Relaxed structures: GeS

The crystal structure of GeS was changed from rocksalt to zinc blende, Pnma, NiAs type or Pbcn. The composition was held, and the atoms and the lattice relaxed within each structure's symmetry.

GeS (Ibam), unstable to distortion according to a learned potential, relaxed in rVV10:
{"group": "Ibam", "cell": {"a": 8.924, "b": 11.364, "c": 3.682}, "sites": [["Ge", "8j", 0.155, 0.3565, 0], ["S", "8j", 0.163, 0.1354, 0]]}
